Computed properties of Sc2Sb2SeTe5 (Cm)

This crystal was modelled from Bi2Sb2SeTe5 (Cm; itself made from Sb2Te3 by substitution) by replacing Bi by Sc.

Method
PBEsol: plane-wave DFT (VASP), gave the structure
mBJ: DFT with a model potential (VASP), at the PBEsol geometry
PET-OMAD-S: machine-learned potential, relaxed for itself

Computing times, on virtual CPUs of a shared server
Method | k-points | One run
PBEsol (VASP) | 6×3×6 | 6.1 min on 1 CPU
mBJ (VASP) | 6×3×6 | 31 min on 2 CPUs
PET-OMAD-S | n/a | under 1 s on 1 CPU
One run is the wall time to compute the 10-atom cell from scratch, at fixed geometry with those k-points, plus any analysis of its bands, orbitals and charges, which differs between methods.

Spin-orbit coupling is left out of the properties listed below, though the crystal holds Te.

Structure
data_Sc2Sb2SeTe5
_symmetry_space_group_name_H-M 'Cm'
_symmetry_Int_Tables_number 8
_cell_length_a 20.211
_cell_length_b 4.109
_cell_length_c 7.18
_cell_angle_alpha 90
_cell_angle_beta 96.69
_cell_angle_gamma 90
loop_
_atom_site_label
_atom_site_fract_x
_atom_site_fract_y
_atom_site_fract_z
Se1 0.6682 0 0.9113
Sb1 0.8959 0 0.3017
Sb2 0.1022 0 0.704
Te1 0.1755 0 0.3787
Te2 0.3202 0 0.0798
Te3 0.0006 0 0.0035
Te4 0.8271 0 0.6307
Te5 0.503 0 0.4988
Sc1 0.5936 0 0.1936
Sc2 0.4137 0 0.798

Properties
Property | PBEsol | mBJ | PET-OMAD-S
Band gap (eV) | 0.19 | 0.41 | n/a
Formation energy (eV/atom) | −0.680 | n/a | −0.688
Volume per atom (Å³) | 29.61 | n/a | 29.62
Bulk modulus (GPa) | n/a | n/a | 24

Stability
At 0 K, PET-OMAD-S finds no imaginary vibration in a supercell of 80 atoms.